Relaxed structures from a DFT study of F on O's site in HfO2 (P21/c); threefold O site

They can include metastable forms, forms that only their symmetry keeps from distorting, and reference structures, such as a clean host or a free molecule. Many lattices were held, and may come from another functional.

A supercell with the defect (1 F, 24 Hf and 47 O atoms, charge -1), relaxed in r2SCAN:
72
Lattice="5.95 -5.1583 -5.2013 5.95 5.1583 -5.2013 9.3195 0 5.1823" pbc="T T T"
Hf 12.759 0.173 -8.96
O 11.296 1.319 -7.94
O 11.793 -1.332 -7.726
F 13.717 0.987 -7.063
O 8.477 0.896 -7.002
Hf 15.373 -0.27 -6.717
Hf 10.271 -0.173 -6.68
Hf 7.293 -2.777 -6.287
Hf 7.274 2.343 -6.282
Hf 12.256 2.301 -6.168
O 8.996 -1.715 -6.013
O 14.093 -1.683 -6.033
O 8.944 3.479 -5.98
O 15.896 1.226 -5.324
O 10.518 1.299 -5.214
O 6.207 -1.252 -5.098
O 11.258 -1.343 -5.086
O 16.42 -1.267 -5.103
O 6.184 3.921 -5.117
O 7.991 -3.456 -4.397
O 7.912 1.778 -4.346
O 13.061 1.786 -4.342
Hf 14.809 2.787 -4.152
Hf 9.702 -2.365 -4.122
Hf 14.826 -2.356 -4.137
Hf 9.694 2.8 -4.095
Hf 11.896 0.207 -3.788
Hf 6.815 0.208 -3.673
Hf 17.07 0.218 -3.671
O 13.655 -0.849 -3.462
O 18.786 -0.852 -3.425
O 8.534 -0.85 -3.417
O 8.539 4.345 -3.356
O 10.375 -3.855 -2.728
O 5.256 1.34 -2.71
O 10.337 1.322 -2.679
O 15.467 1.32 -2.737
O 5.737 -1.334 -2.491
O 10.842 -1.348 -2.51
O 15.963 -1.327 -2.519
O 10.892 3.814 -2.49
O 12.661 -4.299 -1.815
O 7.55 0.837 -1.768
O 12.674 0.845 -1.83
O 2.479 0.861 -1.8
Hf 14.374 -0.212 -1.566
Hf 4.199 -0.226 -1.518
Hf 9.274 -0.244 -1.528
Hf 11.503 -2.785 -1.1
Hf 11.515 2.305 -1.105
Hf 6.411 2.375 -1.095
O 8.13 -1.774 -0.832
O 13.225 -1.724 -0.838
O 13.218 3.426 -0.841
O 15.019 -3.912 -0.151
O 4.848 1.236 -0.123
O 9.928 1.235 -0.113
O 14.998 1.239 -0.145
O 10.444 -1.256 0.088
O 5.324 -1.244 0.106
O 12.258 -3.44 0.783
O 7.156 1.738 0.792
O 12.239 1.703 0.79
Hf 13.977 -2.355 1.068
Hf 13.947 2.788 1.058
Hf 5.99 0.229 1.478
Hf 11.056 0.204 1.508
O 12.762 -0.877 1.773
O 7.706 -0.834 1.754
O 9.497 1.338 2.47
O 9.991 -1.336 2.689
Hf 8.422 -0.215 3.643

A supercell with the defect (1 F, 48 Hf and 95 O atoms, charge -1), relaxed in r2SCAN:
144
Lattice="-4.2297 10.3166 -5.1886 -4.2297 -10.3166 -5.1886 -6.8102 0 10.3962" pbc="T T T"
Hf -7.59 0.168 -8.942
O -9.05 1.317 -7.912
O -8.561 -1.324 -7.7
O -6.828 -4.295 -6.977
F -6.671 0.936 -7.033
Hf -10.106 -0.174 -6.663
Hf -8.002 -2.789 -6.266
Hf -8.107 2.319 -6.153
O -6.28 -1.677 -6.002
O -6.281 3.383 -6.016
O -4.47 -9.083 -5.316
O -4.479 -3.918 -5.294
O -4.489 1.215 -5.299
O -4.482 6.399 -5.3
O -9.82 1.289 -5.188
O -9.079 -1.334 -5.064
O -7.249 -3.445 -4.388
O -7.279 6.902 -4.364
O -7.295 1.773 -4.338
Hf -5.529 -7.515 -4.087
Hf -10.649 -2.354 -4.098
Hf -5.554 -2.357 -4.104
Hf -5.56 2.798 -4.122
Hf -5.557 7.95 -4.105
Hf -3.358 -4.961 -3.653
Hf -8.435 -4.943 -3.67
Hf -8.461 0.214 -3.739
Hf -3.345 0.221 -3.668
Hf -8.438 5.379 -3.664
Hf -3.351 5.371 -3.673
O -6.73 -6.023 -3.397
O -6.715 -0.853 -3.415
O -11.823 -0.848 -3.384
O -6.712 4.322 -3.408
O -10.002 -3.838 -2.698
O -4.913 -3.814 -2.698
O -4.905 1.338 -2.703
O -4.909 6.5 -2.696
O -10.017 1.33 -2.649
O -4.435 -6.485 -2.479
O -9.517 -1.334 -2.478
O -4.413 -1.321 -2.489
O -9.497 3.837 -2.462
O -4.41 3.837 -2.481
O -7.699 -4.284 -1.786
O -2.624 -4.317 -1.762
O -12.804 0.843 -1.751
O -7.688 0.869 -1.792
O -2.606 0.855 -1.788
O -7.695 6.015 -1.774
Hf -5.984 -5.375 -1.508
Hf -11.065 -0.207 -1.506
Hf -5.993 -0.2 -1.52
Hf -5.981 4.94 -1.508
Hf -8.865 -2.787 -1.077
Hf -3.781 -2.786 -1.075
Hf -8.857 2.352 -1.078
Hf -3.769 2.367 -1.072
Hf -8.836 7.538 -1.066
O -7.167 -6.845 -0.781
O -12.244 -1.725 -0.794
O -7.143 -1.716 -0.806
O -2.048 -1.73 -0.82
O -7.137 3.435 -0.802
O -2.044 3.435 -0.806
O -7.13 8.603 -0.801
O -10.435 -3.896 -0.104
O -5.341 -3.898 -0.105
O -10.425 1.251 -0.081
O -5.324 1.251 -0.102
O -10.428 6.411 -0.094
O -5.33 6.386 -0.105
O -9.952 -6.387 0.12
O -4.845 -6.385 0.114
O -9.936 -1.245 0.121
O -4.833 -1.245 0.115
O -9.932 3.904 0.127
O -4.831 3.895 0.116
O -13.223 -3.434 0.824
O -8.132 -3.424 0.824
O -13.22 1.708 0.84
O -8.114 1.717 0.818
O -3.013 1.719 0.809
O -8.134 6.876 0.824
O -8.2 -8.537 0.863
Hf -6.417 -7.507 1.115
Hf -11.503 -2.37 1.079
Hf -6.398 -2.36 1.084
Hf -11.499 2.785 1.098
Hf -6.393 2.789 1.089
Hf -9.294 -4.938 1.527
Hf -9.274 0.22 1.517
Hf -4.164 0.217 1.543
Hf -9.295 5.364 1.525
O -7.593 -5.986 1.822
O -7.564 -0.855 1.791
O -12.65 -0.845 1.823
O -2.435 -0.841 1.791
O -12.669 4.298 1.8
O -7.574 4.293 1.791
O -10.86 -3.828 2.5
O -5.772 -3.822 2.498
O -10.847 1.309 2.502
O -5.762 1.321 2.495
O -10.86 6.475 2.5
O -10.368 -6.489 2.719
O -10.328 -1.351 2.721
O -5.258 -1.326 2.711
O -10.365 3.815 2.716
O -5.273 3.824 2.712
O -10.371 8.973 2.71
O -8.562 -4.317 3.437
O -8.562 0.843 3.424
O -3.427 0.896 3.402
O -8.556 6.005 3.418
Hf -11.93 -5.376 3.69
Hf -6.831 -5.373 3.694
Hf -11.804 -0.282 3.696
Hf -6.829 -0.217 3.683
Hf -11.952 4.91 3.698
Hf -6.83 4.94 3.679
Hf -9.721 -7.95 4.122
Hf -9.702 -2.828 4.142
Hf -9.725 2.363 4.128
Hf -4.619 2.355 4.128
Hf -9.727 7.501 4.112
O -7.998 -6.894 4.397
O -7.996 -1.737 4.388
O -8.007 3.428 4.381
O -6.224 1.25 5.085
O -10.778 -6.42 5.317
O -10.766 -1.27 5.314
O -5.702 -1.245 5.308
O -10.783 3.905 5.312
O -10.787 9.061 5.288
O -8.988 -3.445 6.034
O -8.999 1.732 6.02
Hf -7.261 -2.375 6.28
Hf -7.266 2.796 6.275
Hf -5.067 0.224 6.714
O -8.435 -0.854 6.974
O -8.437 4.304 6.984
O -6.639 1.329 7.685
Hf -7.703 -0.221 8.858

A supercell with the defect (1 F, 24 Hf and 47 O atoms, charge -1), relaxed in HSE06:
72
Lattice="5.9533 -5.1465 -5.1997 5.9533 5.1465 -5.1997 9.3196 0 5.1751" pbc="T T T"
Hf 12.764 0.173 -8.953
O 11.304 1.316 -7.943
O 11.791 -1.336 -7.725
F 13.75 1.026 -7.083
O 8.491 0.908 -7.008
Hf 15.373 -0.268 -6.712
Hf 10.292 -0.166 -6.672
Hf 7.302 -2.769 -6.282
Hf 7.281 2.338 -6.277
Hf 12.261 2.28 -6.156
O 8.992 -1.694 -5.993
O 14.094 -1.674 -6.021
O 8.93 3.493 -5.957
O 15.908 1.228 -5.326
O 10.513 1.315 -5.213
O 11.258 -1.352 -5.084
O 6.199 -1.251 -5.091
O 16.417 -1.264 -5.102
O 6.178 3.913 -5.11
O 8.005 -3.468 -4.414
O 7.919 1.764 -4.352
O 13.07 1.785 -4.336
Hf 14.813 2.786 -4.15
Hf 9.703 -2.359 -4.124
Hf 14.83 -2.351 -4.14
Hf 9.689 2.794 -4.087
Hf 11.905 0.208 -3.805
Hf 6.817 0.205 -3.668
Hf 17.08 0.216 -3.667
O 13.652 -0.861 -3.453
O 8.523 -0.866 -3.401
O 18.783 -0.865 -3.412
O 8.531 4.326 -3.336
O 10.389 -3.85 -2.73
O 5.262 1.33 -2.71
O 10.349 1.315 -2.683
O 15.481 1.316 -2.74
O 5.724 -1.332 -2.488
O 10.833 -1.347 -2.511
O 15.958 -1.322 -2.519
O 10.885 3.808 -2.486
O 12.673 -4.277 -1.829
O 7.563 0.846 -1.784
O 2.494 0.878 -1.817
O 12.685 0.854 -1.845
Hf 14.372 -0.21 -1.573
Hf 4.197 -0.23 -1.517
Hf 9.276 -0.245 -1.531
Hf 11.506 -2.779 -1.102
Hf 11.522 2.297 -1.108
Hf 6.414 2.365 -1.094
O 8.125 -1.754 -0.812
O 13.217 -1.707 -0.828
O 13.214 3.431 -0.832
O 15.03 -3.899 -0.156
O 15.01 1.238 -0.152
O 4.857 1.229 -0.124
O 9.939 1.233 -0.117
O 10.439 -1.255 0.09
O 5.308 -1.246 0.115
O 12.267 -3.447 0.765
O 7.167 1.717 0.777
O 12.251 1.684 0.77
Hf 13.974 -2.349 1.06
Hf 13.948 2.782 1.053
Hf 5.992 0.227 1.478
Hf 11.06 0.206 1.506
O 12.753 -0.892 1.783
O 7.705 -0.836 1.766
O 9.508 1.333 2.465
O 9.986 -1.33 2.688
Hf 8.421 -0.213 3.64

A supercell with the defect (1 F, 24 Hf and 47 O atoms, charge -1), relaxed in PBEsol:
72
Lattice="5.9388 -5.1564 -5.1834 5.9388 5.1564 -5.1834 9.2859 0 5.1461" pbc="T T T"
Hf 12.72 0.176 -8.927
O 11.291 1.338 -7.859
O 11.744 -1.308 -7.683
O 8.413 0.83 -6.939
F 13.51 0.824 -6.902
Hf 15.34 -0.281 -6.704
Hf 10.142 -0.227 -6.702
Hf 7.238 -2.796 -6.252
Hf 7.24 2.352 -6.265
O 8.986 -1.765 -6.022
O 14.067 -1.717 -6.03
O 8.974 3.412 -6.008
O 10.732 1.248 -5.288
O 15.827 1.222 -5.306
O 16.387 -1.261 -5.105
O 6.203 -1.249 -5.078
O 11.271 -1.24 -5.098
O 6.202 3.912 -5.107
O 13.037 1.736 -4.397
O 7.951 -3.41 -4.32
O 7.946 1.776 -4.345
Hf 9.701 -2.362 -4.116
Hf 14.789 -2.356 -4.133
Hf 9.684 2.797 -4.116
Hf 14.782 2.787 -4.142
Hf 6.806 0.227 -3.672
Hf 11.883 0.21 -3.682
Hf 16.971 0.222 -3.687
O 18.723 -0.812 -3.458
O 8.555 -0.808 -3.448
O 13.632 -0.827 -3.448
O 8.542 4.349 -3.387
O 10.292 -3.83 -2.694
O 10.322 1.329 -2.71
O 15.392 1.329 -2.724
O 5.246 1.354 -2.693
O 5.768 -1.302 -2.501
O 10.832 -1.343 -2.509
O 15.927 -1.337 -2.523
O 10.875 3.804 -2.517
O 12.598 -4.338 -1.789
O 2.442 0.819 -1.75
O 7.533 0.826 -1.762
O 12.617 0.806 -1.786
Hf 4.184 -0.202 -1.531
Hf 9.268 -0.221 -1.54
Hf 14.36 -0.228 -1.549
Hf 11.455 -2.794 -1.092
Hf 11.471 2.326 -1.096
Hf 6.386 2.371 -1.085
Hf 6.303 -2.703 -1.039
O 8.115 -1.788 -0.883
O 13.203 -1.764 -0.859
O 13.199 3.393 -0.869
O 14.961 -3.927 -0.147
O 9.891 1.238 -0.124
O 14.959 1.241 -0.138
O 4.813 1.251 -0.111
O 10.399 -1.254 0.068
O 5.339 -1.236 0.088
O 12.191 -3.402 0.809
O 12.18 1.749 0.812
O 7.109 1.77 0.811
Hf 13.924 -2.356 1.042
Hf 13.915 2.794 1.033
Hf 5.948 0.248 1.495
Hf 11.01 0.212 1.487
O 7.682 -0.826 1.708
O 12.756 -0.825 1.722
O 9.449 1.336 2.459
O 9.97 -1.342 2.651
Hf 8.399 -0.226 3.607
